Relaxed structures: La7Zr

In La7Zr, one La atom in 28 (next to 12 La) was replaced by Ca, Ce or Lu. All runs used one cell of 32 atoms, in which the atoms and the lattice relaxed.

La7Zr (Fm-3m), relaxed in r2SCAN:
{"group": "Fm-3m", "cell": {"a": 10.322}, "sites": [["La", "4a", 0, 0, 0], ["La", "24d", 0, 0.25, 0.25], ["Zr", "4b", 0, 0, 0.5]]}

La7Zr (Fm-3m), relaxed in PBEsol:
{"group": "Fm-3m", "cell": {"a": 10.044}, "sites": [["La", "4a", 0, 0, 0], ["La", "24d", 0, 0.25, 0.25], ["Zr", "4b", 0, 0, 0.5]]}

La7Zr (Fm-3m), relaxed in r2SCAN+SOC:
{"group": "Fm-3m", "cell": {"a": 10.325}, "sites": [["La", "4a", 0, 0, 0], ["La", "24d", 0, 0.25, 0.25], ["Zr", "4b", 0, 0, 0.5]]}

La7Zr (Fm-3m), relaxed in HSE06:
{"group": "Fm-3m", "cell": {"a": 10.428}, "sites": [["La", "4a", 0, 0, 0], ["La", "24d", 0, 0.25, 0.25], ["Zr", "4b", 0, 0, 0.5]]}

Ca substituting for La (next to 12 La) in La7Zr (Fm-3m), 1 in 28, relaxed in r2SCAN:
{"group": "Pm-3m", "cell": {"a": 10.333}, "sites": [["Ca", "1a", 0, 0, 0], ["La", "3c", 0, 0.5, 0.5], ["La", "12i", 0, 0.2548, 0.2548], ["La", "12j", 0.2483, 0.2483, 0.5], ["Zr", "1b", 0.5, 0.5, 0.5], ["Zr", "3d", 0, 0, 0.5]]}

Ca substituting for La (next to 12 La) in La7Zr (Fm-3m), 1 in 28, relaxed in PBEsol:
{"group": "Pm-3m", "cell": {"a": 10.057}, "sites": [["Ca", "1a", 0, 0, 0], ["La", "3c", 0, 0.5, 0.5], ["La", "12i", 0, 0.2545, 0.2545], ["La", "12j", 0.2484, 0.2484, 0.5], ["Zr", "1b", 0.5, 0.5, 0.5], ["Zr", "3d", 0, 0, 0.5]]}

Ca substituting for La (next to 12 La) in La7Zr (Fm-3m), 1 in 28, relaxed in r2SCAN+SOC:
{"group": "Pm-3m", "cell": {"a": 10.338}, "sites": [["Ca", "1a", 0, 0, 0], ["La", "3c", 0, 0.5, 0.5], ["La", "12i", 0, 0.2546, 0.2546], ["La", "12j", 0.2484, 0.2484, 0.5], ["Zr", "1b", 0.5, 0.5, 0.5], ["Zr", "3d", 0, 0, 0.5]]}

Ca substituting for La (next to 12 La) in La7Zr (Fm-3m), 1 in 28, relaxed in HSE06:
{"group": "Pm-3m", "cell": {"a": 10.447}, "sites": [["Ca", "1a", 0, 0, 0], ["La", "3c", 0, 0.5, 0.5], ["La", "12i", 0, 0.2536, 0.2536], ["La", "12j", 0.2494, 0.2494, 0.5], ["Zr", "1b", 0.5, 0.5, 0.5], ["Zr", "3d", 0, 0, 0.5]]}

Lu substituting for La (next to 12 La) in La7Zr (Fm-3m), 1 in 28, relaxed in r2SCAN:
{"group": "Pm-3m", "cell": {"a": 10.308}, "sites": [["La", "3c", 0, 0.5, 0.5], ["La", "12i", 0, 0.2486, 0.2486], ["La", "12j", 0.2499, 0.2499, 0.5], ["Lu", "1a", 0, 0, 0], ["Zr", "1b", 0.5, 0.5, 0.5], ["Zr", "3d", 0, 0, 0.5]]}

Lu substituting for La (next to 12 La) in La7Zr (Fm-3m), 1 in 28, relaxed in PBEsol:
{"group": "Pm-3m", "cell": {"a": 10.036}, "sites": [["La", "3c", 0, 0.5, 0.5], ["La", "12i", 0, 0.2495, 0.2495], ["La", "12j", 0.2494, 0.2494, 0.5], ["Lu", "1a", 0, 0, 0], ["Zr", "1b", 0.5, 0.5, 0.5], ["Zr", "3d", 0, 0, 0.5]]}

Lu substituting for La (next to 12 La) in La7Zr (Fm-3m), 1 in 28, relaxed in r2SCAN+SOC:
{"group": "Pm-3m", "cell": {"a": 10.31}, "sites": [["La", "3c", 0, 0.5, 0.5], ["La", "12i", 0, 0.2484, 0.2484], ["La", "12j", 0.2499, 0.2499, 0.5], ["Lu", "1a", 0, 0, 0], ["Zr", "1b", 0.5, 0.5, 0.5], ["Zr", "3d", 0, 0, 0.5]]}

Lu substituting for La (next to 12 La) in La7Zr (Fm-3m), 1 in 28, relaxed in HSE06:
{"group": "Pm-3m", "cell": {"a": 10.415}, "sites": [["La", "3c", 0, 0.5, 0.5], ["La", "12i", 0, 0.2484, 0.2484], ["La", "12j", 0.2499, 0.2499, 0.5], ["Lu", "1a", 0, 0, 0], ["Zr", "1b", 0.5, 0.5, 0.5], ["Zr", "3d", 0, 0, 0.5]]}
